Relaxed structures: CrGaF4

In CrGaF4, one Ga atom in 6 was replaced by Si, Sn or Pb. All runs used one cell of 36 atoms, in which the atoms and the lattice relaxed.

Si substituting for Ga in CrGaF4 (C2/c), 1 in 6, spin-polarized, relaxed in r2SCAN:
36
Lattice="1.5057 -4.8802 -5.1547 -4.9332 2.4408 -5.1009 8.0536 2.5324 -5.2659" pbc="T T T"
F 2.66 -0.277 -12.575
Ga 3.517 1.365 -11.592
F 4.601 -0.34 -10.716
Cr 6.297 -1.107 -10.375
F 8.001 -1.854 -10.023
F 1.606 0.578 -10.006
F 5.451 -2.552 -9.488
F -0.945 -0.187 -9.375
F 5.567 2.313 -9.445
Ga 2.713 -1.034 -9.033
Ga 2.507 3.709 -8.753
F 6.436 -0.118 -8.704
F -0.128 -2.663 -8.626
F -0.025 2.27 -8.636
F 3.901 0.628 -8.162
F -2.653 -1.829 -8.098
Cr 5.556 -3.533 -7.774
Cr 5.572 1.33 -7.793
Cr -0.926 -1.172 -7.703
F 0.812 -0.502 -7.304
F 4.661 -2.047 -6.859
F 4.761 2.826 -6.904
F -1.767 0.317 -6.816
Ga 1.751 1.193 -6.199
F 5.634 0.374 -6.124
F -0.885 -2.16 -6.045
F -0.964 2.769 -6.035
F -3.556 1.993 -5.586
F 3.053 -0.427 -5.474
Cr 4.805 -1.117 -5.198
Cr -1.679 1.257 -5.143
F 0.012 0.601 -4.86
Ga 1.366 -2.245 -4.702
F 1.683 0.507 -2.709
F -0.586 -0.409 -2.098
Si 0.585 0.684 -1.511

Si substituting for Ga in CrGaF4 (C2/c), 1 in 6, spin-polarized, relaxed in PBEsol:
36
Lattice="1.4319 -4.9022 -5.2371 -4.8242 2.4651 -5.2338 7.6983 2.4733 -5.2719" pbc="T T T"
F 4.973 0.608 -13.479
F 2.161 -0.403 -12.807
Ga 3.248 1.329 -11.598
F 4.255 -0.447 -10.816
Cr 5.966 -1.203 -10.485
F 7.67 -1.975 -10.166
F 1.486 0.568 -10.138
F 5.076 -2.626 -9.501
F -1.09 -0.165 -9.507
F 5.189 2.306 -9.524
Ga 2.469 -1.162 -9.076
F 6.169 -0.152 -8.854
Ga 2.369 3.724 -8.942
F -0.16 -2.634 -8.84
F -0.176 2.306 -8.793
F 3.62 0.538 -8.189
Cr -0.988 -1.191 -7.852
Cr 5.3 1.269 -7.878
Cr 5.264 -3.593 -7.835
F 0.749 -0.495 -7.493
F 4.425 -2.155 -6.876
F -1.823 0.27 -6.896
F 4.454 2.716 -6.915
Si 2.039 -4.139 -6.825
Ga 1.705 1.273 -6.4
F -0.873 -2.226 -6.207
F 5.451 0.282 -6.205
F -0.87 2.762 -6.194
F -3.489 2.086 -5.73
F 2.841 -0.46 -5.534
Cr -1.655 1.258 -5.251
Cr 4.587 -1.153 -5.226
F 0.029 0.576 -4.949
Ga 1.24 -2.092 -4.793
F 1.896 0.529 -2.723
F -0.46 -0.394 -2.258

Sn substituting for Ga in CrGaF4 (C2/c), 1 in 6, spin-polarized, relaxed in r2SCAN:
36
Lattice="1.4573 -4.9309 -5.2701 -4.8054 2.4715 -5.2317 7.7045 2.4581 -5.3113" pbc="T T T"
F 5.015 0.472 -13.503
F 2.241 -0.478 -12.884
Ga 3.268 1.297 -11.819
F 4.303 -0.483 -10.868
Cr 6.034 -1.231 -10.571
F 7.833 -1.953 -10.364
F 1.515 0.502 -10.226
F 5.221 -2.709 -9.607
F -1.063 -0.263 -9.596
F 5.202 2.214 -9.601
Ga 2.578 -1.216 -9.34
F 6.165 -0.24 -8.896
Ga 2.503 3.599 -8.899
F -0.112 -2.723 -8.824
F -0.161 2.215 -8.841
F 3.587 0.452 -8.25
Cr 5.297 -3.691 -7.925
Cr -0.955 -1.225 -7.896
Cr 5.295 1.212 -7.934
F 0.779 -0.487 -7.573
F 4.456 -2.225 -6.958
F 4.476 2.709 -6.983
F -1.778 0.248 -6.93
Ga 1.807 1.19 -6.683
Sn 1.778 -3.768 -6.507
F -0.815 -2.226 -6.233
F 5.407 0.243 -6.248
F -0.859 2.722 -6.209
F 2.83 -0.489 -5.587
F -3.424 2.011 -5.565
Cr 4.582 -1.228 -5.292
Cr -1.658 1.229 -5.248
F 0.062 0.478 -4.931
Ga 1.141 -1.19 -4.068
F 2.053 0.511 -2.892
F -0.651 -0.44 -2.288

Sn substituting for Ga in CrGaF4 (C2/c), 1 in 6, spin-polarized, relaxed in PBEsol:
36
Lattice="1.4148 -4.9082 -5.2674 -4.8032 2.4577 -5.265 7.6235 2.4496 -5.2714" pbc="T T T"
F 4.904 0.478 -13.462
F 2.137 -0.469 -12.895
Ga 3.184 1.314 -11.823
F 4.218 -0.479 -10.833
Cr 5.936 -1.228 -10.541
F 7.714 -1.962 -10.322
F 1.444 0.504 -10.247
F 5.082 -2.667 -9.559
F -1.15 -0.235 -9.585
F 5.077 2.233 -9.561
Ga 2.495 -1.232 -9.334
F -0.129 -2.692 -8.858
F 6.11 -0.208 -8.891
F -0.17 2.235 -8.869
Ga 2.439 3.562 -8.923
F 3.518 0.456 -8.212
Cr 5.211 -3.671 -7.899
Cr -0.99 -1.223 -7.908
Cr 5.217 1.212 -7.91
F 0.739 -0.493 -7.605
F 4.333 -2.245 -6.91
F -1.838 0.223 -6.925
F 4.374 2.673 -6.938
Ga 1.755 1.223 -6.674
Sn 1.744 -3.725 -6.526
F -0.8 -2.252 -6.265
F 5.371 0.22 -6.248
F -0.855 2.686 -6.238
F 2.774 -0.48 -5.551
F -3.438 2 -5.568
Cr 4.517 -1.218 -5.268
Cr -1.679 1.223 -5.265
F 0.033 0.478 -4.965
Ga 1.097 -1.234 -4.075
F 2.017 0.505 -2.861
F -0.652 -0.44 -2.321

Pb substituting for Ga in CrGaF4 (C2/c), 1 in 6, spin-polarized, relaxed in r2SCAN:
36
Lattice="1.4832 -4.92 -5.2703 -4.7919 2.4615 -5.1992 7.7397 2.4457 -5.3343" pbc="T T T"
F 5.078 0.452 -13.503
F 2.284 -0.491 -12.851
Ga 3.33 1.253 -11.902
F 4.35 -0.497 -10.866
Cr 6.086 -1.252 -10.571
Cr -0.174 1.223 -10.506
F 7.869 -1.95 -10.322
F 1.563 0.471 -10.202
F 5.263 -2.73 -9.613
F -1.043 -0.288 -9.6
F 5.236 2.199 -9.617
Ga 2.655 -1.182 -9.366
Ga 2.571 3.621 -9.088
F 6.199 -0.25 -8.9
F -0.049 -2.739 -8.777
F -0.122 2.184 -8.822
F 3.634 0.453 -8.264
Cr -0.928 -1.231 -7.878
Cr 5.346 1.214 -7.946
Cr -0.926 3.67 -7.864
F 0.814 -0.531 -7.54
F 4.457 -2.268 -6.961
F 4.517 2.689 -6.989
F -1.749 0.244 -6.901
Ga 1.861 1.161 -6.636
Pb 1.844 -3.483 -6.503
F 5.453 0.231 -6.27
F -0.76 -2.25 -6.215
F -0.819 2.697 -6.176
F 2.869 -0.55 -5.651
F -3.369 2.031 -5.504
Cr -1.645 1.225 -5.217
F 0.072 0.449 -4.889
Ga 1.034 -1.158 -3.884
F 2.065 0.507 -2.912
F -0.643 -0.435 -2.328

Pb substituting for Ga in CrGaF4 (C2/c), 1 in 6, spin-polarized, relaxed in PBEsol:
36
Lattice="1.4371 -4.899 -5.2687 -4.7917 2.4497 -5.2382 7.6522 2.4379 -5.2922" pbc="T T T"
F 4.959 0.46 -13.465
F 2.184 -0.49 -12.877
Ga 3.235 1.291 -11.9
F 4.258 -0.484 -10.837
Cr 5.977 -1.242 -10.543
F 7.743 -1.955 -10.289
F 1.489 0.487 -10.237
F 5.119 -2.684 -9.57
F -1.121 -0.264 -9.591
F 5.104 2.215 -9.576
Ga 2.564 -1.204 -9.374
Ga 2.491 3.571 -9.064
F 6.136 -0.218 -8.894
F -0.136 2.205 -8.856
F -0.079 -2.708 -8.821
F 3.552 0.452 -8.22
Cr -0.964 -1.231 -7.896
Cr 5.255 1.214 -7.92
Cr -0.972 3.659 -7.883
F 0.774 -0.536 -7.579
F 4.343 -2.278 -6.919
F -1.811 0.217 -6.908
F 4.403 2.659 -6.942
Ga 1.801 1.192 -6.637
Pb 1.792 -3.476 -6.505
F -0.754 -2.268 -6.25
F 5.402 0.212 -6.262
F -0.823 2.663 -6.216
F 2.798 -0.545 -5.597
F -3.39 2.009 -5.521
Cr 4.546 -1.228 -5.284
Cr -1.667 1.216 -5.241
F 0.043 0.449 -4.935
Ga 1.014 -1.19 -3.901
F 2.034 0.503 -2.893
F -0.655 -0.43 -2.345
